YGaO2Se (P4mm)

This crystal was derived from YAlO2S (P4mm) by replacing Al by Ga, then replacing S by Se.

How was it computed?
Structure relaxed by r2SCAN in our DFT code. Also run on that structure: G0W0@r2SCAN (VASP). Relaxed separately: PBEsol (VASP).

Computing times, on virtual CPUs of a shared AMD EPYC server
Method | k-points | One run
r2SCAN (our DFT code) | 10×10×7 | 47 s on 1 CPU
r2SCAN (VASP) | 10×10×7 | not given
PBEsol (VASP) | 10×10×7 | not given
r2SCAN (our DFT code, second run) | 10×10×7 | 30 s on 1 CPU
TM (VASP) | 10×10×7 | not given
DD-r2SCANH (VASP) | 6×6×4 | not given
HSE06 (our DFT code) | 10×10×7 | 38 s on 6 CPUs
G0W0@r2SCAN (VASP) | 5×5×3 | not given
QSGW (VASP) | 3×3×2 | not given
One run is the wall time to compute the 5-atom cell from scratch, at fixed geometry with those k-points, plus any analysis of its bands, orbitals and charges, which differs between methods. One run of DD-r2SCANH (VASP) leaves out the run for its permittivity.

The G0W0@r2SCAN gap is rough, as its basis and k-mesh aren't fully converged.

What does the calculation predict?
Property | r2SCAN | G0W0@r2SCAN | PBEsol
Band gap (eV) | 1.57 | 2.91 | 0.99
Formation energy (eV/atom) | −2.491 | n/a | −2.321
Volume per atom (Å³) | 16.35 | n/a | 16.18
Harmonic-mean electron mass (m_e) | 0.232 | n/a | 0.198

In r2SCAN the gap is nearly direct; the valence edge is mainly Se p. QSGW tends to overestimate gaps. The self-consistent QSGW in the program VASP gives a band gap of 3.42 eV. RPA@r2SCAN in the program VASP has no result, as it didn't converge within the allowed steps.

What is known of its stability?
At 0 K, PBEsol finds no imaginary vibration at the zone centre, though the machine-learned potential SevenNet-0 finds it unstable, with imaginary vibration in a supercell of 40 atoms (down to 60i cm⁻¹).

Where are the atoms?
The crystal is tetragonal (P4mm). Its primitive cell in fractional coordinates:
a, b, c = 3.764, 3.764, 5.771 Å; α, β, γ = 90°, 90°, 90°
O 0.5 0 0.2402
O 0 0.5 0.2402
Ga 0.5 0.5 0.3564
Se 0.5 0.5 0.7659
Y 0 0 0.0217

Y has 4 O at 2.27 Å; Ga has 4 O at 2.00 and 1 Se at 2.36 Å.